Relaxed structures: LaCuO3

Films of LaCuO3 with (010) faces were cut to different thicknesses. Each has the bulk's composition, and bare surfaces. Indices refer to the conventional cell of the ordered crystal (Ama2). The in-plane lattice was held at the bulk's, and all atoms relaxed.

LaCuO3 (Ama2), relaxed in r2SCAN+rVV10:
{"group": "Ama2", "cell": {"a": 5.415, "b": 12.692, "c": 4.001}, "sites": [["Cu", "4b", 0.25, 0.0757, 0.3525], ["La", "4b", 0.25, 0.3357, 0.4976], ["O", "4a", 0, 0, 0.137], ["O", "8c", 0.0179, 0.165, 0.5083]]}

The (010) surface of LaCuO3 (Ama2), 6.3 Å film, relaxed in HSE06:
10
Lattice="4.0267 0 0 0 5.4122 0 0 0 17.1959" pbc="T T F"
O 0.024 2.749 6.5
O 0.024 5.369 6.5
La 1.995 1.353 6.685
Cu 3.447 4.059 7.557
O 2.578 0 8.598
O 2.578 2.706 8.598
Cu 3.447 1.353 9.639
La 1.995 4.059 10.511
O 0.024 0.043 10.695
O 0.024 2.663 10.695

The (010) surface of LaCuO3 (Ama2), 6.3 Å film, relaxed in PBEsol:
10
Lattice="3.9899 0 0 0 5.3991 0 0 0 17.1959" pbc="T T F"
O 0.041 2.729 6.523
O 0.041 5.369 6.523
La 1.972 1.35 6.673
Cu 3.411 4.049 7.579
O 2.529 0 8.598
O 2.529 2.7 8.598
Cu 3.411 1.35 9.617
La 1.972 4.049 10.522
O 0.041 0.03 10.673
O 0.041 2.67 10.673

The (010) surface of LaCuO3 (Ama2), 6.3 Å film, relaxed in r2SCAN:
10
Lattice="4.0253 0 0 0 5.4221 0 0 0 17.1959" pbc="T T F"
O 0.035 2.752 6.51
O 0.035 5.382 6.51
La 1.985 1.356 6.667
Cu 3.445 4.067 7.569
O 2.566 0 8.598
O 2.566 2.711 8.598
Cu 3.445 1.356 9.627
La 1.985 4.067 10.529
O 0.035 0.04 10.686
O 0.035 2.671 10.686

The (010) surface of LaCuO3 (Ama2), 6.3 Å film, relaxed in r2SCAN+rVV10:
10
Lattice="4.0028 0 0 0 5.4119 0 0 0 17.1959" pbc="T T F"
O 0.039 2.749 6.515
O 0.039 5.369 6.515
La 1.974 1.353 6.665
Cu 3.424 4.059 7.575
O 2.545 0 8.598
O 2.545 2.706 8.598
Cu 3.424 1.353 9.621
La 1.974 4.059 10.531
O 0.039 0.043 10.681
O 0.039 2.663 10.681

The (010) surface of LaCuO3 (Ama2), 12.7 Å film, relaxed in HSE06:
20
Lattice="4.0267 0 0 0 5.4122 0 0 0 23.5214" pbc="T T F"
O 0.036 2.751 6.492
O 0.036 5.367 6.492
La 2.006 1.353 6.66
Cu 3.457 4.059 7.553
O 2.584 0.004 8.581
O 2.584 2.702 8.581
Cu 3.426 1.353 9.567
O 0.006 0.1 10.699
O 0.006 2.606 10.699
La 1.996 4.059 10.662
O 2.019 2.806 12.822
O 2.019 5.312 12.822
La 4.009 1.353 12.859
Cu 1.412 4.059 13.954
O 0.571 2.71 14.941
O 0.571 5.408 14.941
Cu 1.444 1.353 15.969
La 4.019 4.059 16.861
O 2.049 0.045 17.03
O 2.049 2.661 17.03

The (010) surface of LaCuO3 (Ama2), 12.7 Å film, relaxed in PBEsol:
20
Lattice="3.9899 0 0 0 5.3991 0 0 0 23.5214" pbc="T T F"
O 0.049 2.73 6.529
O 0.049 5.368 6.529
La 1.982 1.35 6.666
Cu 3.417 4.049 7.588
O 2.532 2.701 8.594
O 2.532 5.397 8.594
Cu 3.394 1.35 9.565
O 0.025 0.089 10.7
O 0.025 2.611 10.7
La 1.982 4.049 10.679
La 3.977 1.35 12.842
O 2.02 2.788 12.821
O 2.02 5.31 12.821
Cu 1.399 4.049 13.957
O 0.537 0.002 14.927
O 0.537 2.698 14.927
Cu 1.422 1.35 15.933
La 3.977 4.049 16.855
O 2.044 0.031 16.992
O 2.044 2.669 16.992

The (010) surface of LaCuO3 (Ama2), 12.7 Å film, relaxed in r2SCAN:
20
Lattice="4.0253 0 0 0 5.4221 0 0 0 23.5214" pbc="T T F"
O 0.044 2.753 6.493
O 0.044 5.381 6.493
La 1.995 1.356 6.636
Cu 3.453 4.067 7.557
O 2.571 0.001 8.572
O 2.571 2.71 8.572
Cu 3.425 1.356 9.553
O 0.017 0.096 10.688
O 0.017 2.615 10.688
La 1.993 4.067 10.662
O 2.029 2.807 12.833
O 2.029 5.326 12.833
La 4.006 1.356 12.859
Cu 1.412 4.067 13.969
O 0.558 2.712 14.949
O 0.558 5.421 14.949
Cu 1.44 1.356 15.965
La 4.008 4.067 16.886
O 2.057 0.041 17.028
O 2.057 2.67 17.028

The (010) surface of LaCuO3 (Ama2), 12.7 Å film, relaxed in r2SCAN+rVV10:
20
Lattice="4.0028 0 0 0 5.4119 0 0 0 23.5214" pbc="T T F"
O 0.047 2.75 6.51
O 0.047 5.368 6.51
La 1.982 1.353 6.645
Cu 3.43 4.059 7.574
O 2.547 0.001 8.582
O 2.547 2.705 8.582
Cu 3.405 1.353 9.556
O 0.025 0.096 10.687
O 0.025 2.61 10.687
La 1.984 4.059 10.667
O 2.026 2.802 12.834
O 2.026 5.316 12.834
La 3.986 1.353 12.854
Cu 1.404 4.059 13.965
O 0.545 2.707 14.939
O 0.545 5.411 14.939
Cu 1.429 1.353 15.948
La 3.984 4.059 16.877
O 2.049 0.044 17.011
O 2.049 2.662 17.011

The (010) surface of LaCuO3 (Ama2), 19.0 Å film, relaxed in HSE06:
30
Lattice="4.0267 0 0 0 5.4122 0 0 0 29.8469" pbc="T T F"
O 0.039 2.751 6.478
O 0.039 5.367 6.478
La 2.009 1.353 6.645
Cu 3.459 4.059 7.539
O 2.586 0.004 8.566
O 2.586 2.702 8.566
Cu 3.428 1.353 9.551
O 0.01 0.1 10.682
O 0.01 2.606 10.682
La 2 4.059 10.65
La 4.013 1.353 12.841
O 2.023 2.807 12.809
O 2.023 5.311 12.809
Cu 1.418 4.059 13.947
O 0.574 0 14.923
O 0.574 2.706 14.923
Cu 1.418 1.353 15.9
O 2.023 0.101 17.037
O 2.023 2.605 17.037
La 4.013 4.059 17.006
La 2 1.353 19.197
O 0.01 2.806 19.165
O 0.01 5.312 19.165
Cu 3.428 4.059 20.295
O 2.586 2.71 21.281
O 2.586 5.408 21.281
Cu 3.459 1.353 22.308
La 2.009 4.059 23.202
O 0.039 0.045 23.369
O 0.039 2.661 23.369

The (010) surface of LaCuO3 (Ama2), 19.0 Å film, relaxed in PBEsol:
30
Lattice="3.9899 0 0 0 5.3991 0 0 0 29.8469" pbc="T T F"
O 0.05 2.73 6.53
O 0.05 5.368 6.53
La 1.983 1.35 6.667
Cu 3.418 4.049 7.589
O 2.533 2.701 8.595
O 2.533 5.397 8.595
Cu 3.396 1.35 9.564
O 0.028 0.088 10.699
O 0.028 2.611 10.699
La 1.985 4.049 10.681
La 3.981 1.35 12.839
O 2.024 2.789 12.824
O 2.024 5.309 12.824
Cu 1.403 4.049 13.962
O 0.541 0 14.923
O 0.541 2.7 14.923
Cu 1.403 1.35 15.885
O 2.024 0.09 17.023
O 2.024 2.61 17.023
La 3.981 4.049 17.008
O 0.028 2.788 19.148
O 0.028 5.311 19.148
La 1.985 1.35 19.166
Cu 3.396 4.049 20.283
O 2.533 0.002 21.251
O 2.533 2.698 21.251
Cu 3.418 1.35 22.258
La 1.983 4.049 23.18
O 0.05 0.031 23.317
O 0.05 2.669 23.317

The (010) surface of LaCuO3 (Ama2), 19.0 Å film, relaxed in r2SCAN:
30
Lattice="4.0253 0 0 0 5.4221 0 0 0 29.8469" pbc="T T F"
O 0.045 2.752 6.47
O 0.045 5.381 6.47
La 1.996 1.356 6.613
Cu 3.454 4.067 7.534
O 2.572 0.001 8.55
O 2.572 2.71 8.55
Cu 3.428 1.356 9.529
La 1.997 4.067 10.641
O 0.02 0.096 10.663
O 0.02 2.615 10.663
La 4.01 1.356 12.832
O 2.033 2.808 12.813
O 2.033 5.325 12.813
Cu 1.418 4.067 13.953
O 0.562 0 14.923
O 0.562 2.711 14.923
Cu 1.418 1.356 15.894
O 2.033 0.097 17.034
O 2.033 2.614 17.034
La 4.01 4.067 17.015
La 1.997 1.356 19.206
O 0.02 2.807 19.183
O 0.02 5.326 19.183
Cu 3.428 4.067 20.318
O 2.572 2.712 21.297
O 2.572 5.421 21.297
Cu 3.454 1.356 22.313
La 1.996 4.067 23.234
O 0.045 0.041 23.376
O 0.045 2.67 23.376

The (010) surface of LaCuO3 (Ama2), 19.0 Å film, relaxed in r2SCAN+rVV10:
30
Lattice="4.0028 0 0 0 5.4119 0 0 0 29.8469" pbc="T T F"
O 0.049 2.75 6.5
O 0.049 5.368 6.5
La 1.984 1.353 6.634
Cu 3.431 4.059 7.564
O 2.548 0.001 8.571
O 2.548 2.705 8.571
Cu 3.407 1.353 9.544
O 0.028 0.096 10.674
O 0.028 2.61 10.674
La 1.987 4.059 10.659
La 3.989 1.353 12.84
O 2.03 2.803 12.826
O 2.03 5.315 12.826
Cu 1.408 4.059 13.96
O 0.546 0 14.923
O 0.546 2.706 14.923
Cu 1.408 1.353 15.887
O 2.03 0.097 17.021
O 2.03 2.609 17.021
La 3.989 4.059 17.007
La 1.987 1.353 19.188
O 0.028 2.802 19.173
O 0.028 5.316 19.173
Cu 3.407 4.059 20.303
O 2.548 2.707 21.276
O 2.548 5.411 21.276
Cu 3.431 1.353 22.283
La 1.984 4.059 23.213
O 0.049 0.044 23.347
O 0.049 2.662 23.347
